Crystal record: Sc2PdPtAu2Cu2 (Pmmm)

This crystal was modelled from ScPtNiCu (Pmmm) by replacing Ni by Au, then making a 1 + 1 superlattice of Pt and Pd (001) planes ({100} on the underlying tetragonal axes).

How was it computed?
r2SCAN: meta-GGA DFT (VASP), gave the structure
PBEsol: plane-wave DFT (Quantum ESPRESSO), relaxed for itself
PET-OMat-S: machine-learned potential, relaxed for itself

Computing times, on virtual CPUs of a shared Intel Xeon server
Method | k-points | One run
r2SCAN (VASP) | 10×10×5 | not given
r2SCAN (GPAW) | 10×10×5 | 5.4 min on 8 CPUs
PBEsol (Quantum ESPRESSO) | 10×10×5 | not given
mBEEF (VASP) | 10×10×5 | not given
MS2 (VASP) | 10×10×5 | not given
PET-OMat-S | n/a | under 1 s on 1 CPU
One run is the wall time to compute the 8-atom cell from scratch, at fixed geometry with those k-points, plus any analysis of its bands, orbitals and charges, which differs between methods.

The density of states is a broadened average over interpolated bands, and can be 20% or more from the value at the Fermi level itself.

Where are the atoms?
The crystal is orthorhombic, Pmmm (No. 47), with a = 3.827 Å, b = 3.974 Å, c = 8.415 Å. Its sites are Sc 1a (0, 0, 0), 1c (0, 0, 1/2); Au 2s (1/2, 0, 0.248); Cu 2r (0, 1/2, 0.253); Pd 1f (1/2, 1/2, 0); Pt 1h (1/2, 1/2, 1/2).

What does the calculation predict?
Formation energy (eV/atom): r2SCAN gives −0.591, PBEsol gives −0.574, PET-OMat-S gives −0.571
Volume per atom (Å³): r2SCAN gives 16.00, PBEsol gives 15.50, PET-OMat-S gives 16.28
Bulk modulus (GPa): PET-OMat-S gives 129
Density of states within 0.4 eV of E_F (states/eV per atom): r2SCAN gives 0.63, PBEsol gives 0.67

It has no band gap in r2SCAN.

What is known of its stability?
At 0 K, PET-OMat-S finds no imaginary vibration in a supercell of 32 atoms.